Relaxed structures: Ag2Cu5

In Ag2Cu5, every Cu atom was replaced by Co, Ni or Ru. Each began in the structure of Ag2Cu5, and the atoms and the lattice relaxed within its symmetry.

Ag2Cu5 (I4/mmm), relaxed in PBEsol:
{"group": "I4/mmm", "cell": {"a": 2.755, "c": 23.759}, "sites": [["Ag", "4e", 0, 0, 0.2952], ["Cu", "2a", 0, 0, 0], ["Cu", "4e", 0, 0, 0.1269], ["Cu", "4e", 0, 0, 0.4365]]}

Ag2Co5 (I4/mmm), spin-polarized, unstable to distortion according to a learned potential, relaxed in r2SCAN (doubtful: it relaxed to a cell whose proportions differ from the given one's by over 8%):
{"group": "I4/mmm", "cell": {"a": 2.794, "c": 22.987}, "sites": [["Ag", "4e", 0, 0, 0.2967], ["Co", "2a", 0, 0, 0], ["Co", "4e", 0, 0, 0.1198], ["Co", "4e", 0, 0, 0.4376]]}

Ag2Ni5 (I4/mmm), spin-polarized, relaxed in PBEsol:
{"group": "I4/mmm", "cell": {"a": 2.623, "c": 24.775}, "sites": [["Ag", "4e", 0, 0, 0.2956], ["Ni", "2a", 0, 0, 0], ["Ni", "4e", 0, 0, 0.1255], ["Ni", "4e", 0, 0, 0.4365]]}

Ag2Ru5 (I4/mmm), relaxed in HSE06:
{"group": "I4/mmm", "cell": {"a": 2.697, "c": 27.799}, "sites": [["Ag", "4e", 0, 0, 0.2909], ["Ru", "2a", 0, 0, 0], ["Ru", "4e", 0, 0, 0.1302], ["Ru", "4e", 0, 0, 0.4314]]}

Ag2Ru5 (I4/mmm), held on the lattice of Ag2Cu5, relaxed in PBEsol:
{"group": "I4/mmm", "cell": {"a": 2.755, "c": 23.759}, "sites": [["Ag", "4e", 0, 0, 0.2866], ["Ru", "2a", 0, 0, 0], ["Ru", "4e", 0, 0, 0.1381], ["Ru", "4e", 0, 0, 0.4281]]}

Ag2Ru5 (I4/mmm), held on the lattice of Ag2Cu5, relaxed in r2SCAN:
{"group": "I4/mmm", "cell": {"a": 2.783, "c": 23.747}, "sites": [["Ag", "4e", 0, 0, 0.2866], ["Ru", "2a", 0, 0, 0], ["Ru", "4e", 0, 0, 0.1377], ["Ru", "4e", 0, 0, 0.4281]]}

Ag2Ru5 (I4/mmm), held on the lattice of Ag2Cu5, relaxed in HSE06:
{"group": "I4/mmm", "cell": {"a": 2.833, "c": 23.874}, "sites": [["Ag", "4e", 0, 0, 0.2872], ["Ru", "2a", 0, 0, 0], ["Ru", "4e", 0, 0, 0.136], ["Ru", "4e", 0, 0, 0.4281]]}
